Relaxed structures: CuWO4

Biaxial strain was applied to CuWO4 in the (001) plane. Positive strain is tensile. The atoms and the rest of the lattice relaxed, so that the only stress is the imposed one.

CuWO4 (P-1), -1.2% biaxial strain in the (001) plane, relaxed in r2SCAN (VASP):
{"group": "P-1", "cell": {"a": 4.635, "b": 4.838, "c": 5.944, "alpha": 87.66, "beta": 82.98, "gamma": 86.96}, "sites": [["Cu", "2i", 0.0014, 0.2511, 0.3388], ["O", "2i", 0.2293, 0.9069, 0.3805], ["O", "2i", 0.2517, 0.4279, 0.6445], ["O", "2i", 0.2793, 0.9443, 0.9111], ["O", "2i", 0.2812, 0.4293, 0.1171], ["W", "2i", 0.4853, 0.2532, 0.8276]]}

CuWO4 (P-1), -1.2% biaxial strain in the (001) plane, relaxed in PBEsol (VASP):
{"group": "P-1", "cell": {"a": 4.609, "b": 4.829, "c": 5.939, "alpha": 87.39, "beta": 83.15, "gamma": 86.93}, "sites": [["Cu", "2i", 0.0007, 0.2512, 0.3397], ["O", "2i", 0.228, 0.9076, 0.3806], ["O", "2i", 0.2511, 0.4292, 0.646], ["O", "2i", 0.2781, 0.9423, 0.9118], ["O", "2i", 0.28, 0.4282, 0.117], ["W", "2i", 0.4884, 0.2528, 0.8296]]}

CuWO4 (P-1), +1.2% biaxial strain in the (001) plane, relaxed in r2SCAN (VASP):
{"group": "P-1", "cell": {"a": 4.748, "b": 4.955, "c": 5.814, "alpha": 87.49, "beta": 82.18, "gamma": 86.97}, "sites": [["Cu", "2i", 0.0062, 0.2536, 0.3419], ["O", "2i", 0.2304, 0.9045, 0.3826], ["O", "2i", 0.2495, 0.4273, 0.6457], ["O", "2i", 0.2843, 0.9487, 0.9101], ["O", "2i", 0.2887, 0.4291, 0.122], ["W", "2i", 0.481, 0.2533, 0.8269]]}

CuWO4 (P-1), +1.2% biaxial strain in the (001) plane, relaxed in PBEsol (VASP):
{"group": "P-1", "cell": {"a": 4.721, "b": 4.946, "c": 5.805, "alpha": 87.17, "beta": 82.39, "gamma": 86.93}, "sites": [["Cu", "2i", 0.0063, 0.2549, 0.3436], ["O", "2i", 0.2292, 0.9057, 0.3827], ["O", "2i", 0.2483, 0.4284, 0.6471], ["O", "2i", 0.2834, 0.9464, 0.9111], ["O", "2i", 0.288, 0.4285, 0.1223], ["W", "2i", 0.4842, 0.2528, 0.8288]]}

CuWO4 (P-1), +2.4% biaxial strain in the (001) plane, relaxed in r2SCAN (VASP):
{"group": "P-1", "cell": {"a": 4.804, "b": 5.014, "c": 5.755, "alpha": 87.45, "beta": 81.69, "gamma": 86.97}, "sites": [["Cu", "2i", 0.0101, 0.2564, 0.3452], ["O", "2i", 0.2314, 0.9025, 0.3841], ["O", "2i", 0.2483, 0.4259, 0.646], ["O", "2i", 0.2866, 0.9509, 0.9099], ["O", "2i", 0.2926, 0.4288, 0.1247], ["W", "2i", 0.4783, 0.2531, 0.8267]]}

CuWO4 (P-1), +2.4% biaxial strain in the (001) plane, relaxed in PBEsol (VASP):
{"group": "P-1", "cell": {"a": 4.777, "b": 5.005, "c": 5.746, "alpha": 87.07, "beta": 81.92, "gamma": 86.93}, "sites": [["Cu", "2i", 0.0098, 0.2572, 0.3464], ["O", "2i", 0.2303, 0.9039, 0.384], ["O", "2i", 0.2471, 0.4274, 0.6476], ["O", "2i", 0.2861, 0.9486, 0.9109], ["O", "2i", 0.292, 0.4284, 0.1251], ["W", "2i", 0.4817, 0.2528, 0.8286]]}

CuWO4 (P-1), +2.4% biaxial strain in the (001) plane, other dimensions held, relaxed in r2SCAN (VASP):
{"group": "P-1", "cell": {"a": 4.804, "b": 5.014, "c": 5.878, "alpha": 87.51, "beta": 82.46, "gamma": 86.97}, "sites": [["Cu", "2i", 0.009, 0.2555, 0.3428], ["O", "2i", 0.2296, 0.9009, 0.38], ["O", "2i", 0.2511, 0.4278, 0.6506], ["O", "2i", 0.2887, 0.9522, 0.9091], ["O", "2i", 0.292, 0.4286, 0.1217], ["W", "2i", 0.4831, 0.2536, 0.8277]]}

CuWO4 (P-1), +2.4% biaxial strain in the (001) plane, other dimensions held, relaxed in PBEsol (VASP):
{"group": "P-1", "cell": {"a": 4.777, "b": 5.005, "c": 5.871, "alpha": 87.22, "beta": 82.65, "gamma": 86.93}, "sites": [["Cu", "2i", 0.008, 0.2562, 0.3439], ["O", "2i", 0.2279, 0.9021, 0.3799], ["O", "2i", 0.2499, 0.4292, 0.6527], ["O", "2i", 0.2883, 0.9497, 0.9101], ["O", "2i", 0.2911, 0.4281, 0.1221], ["W", "2i", 0.4865, 0.2532, 0.8297]]}
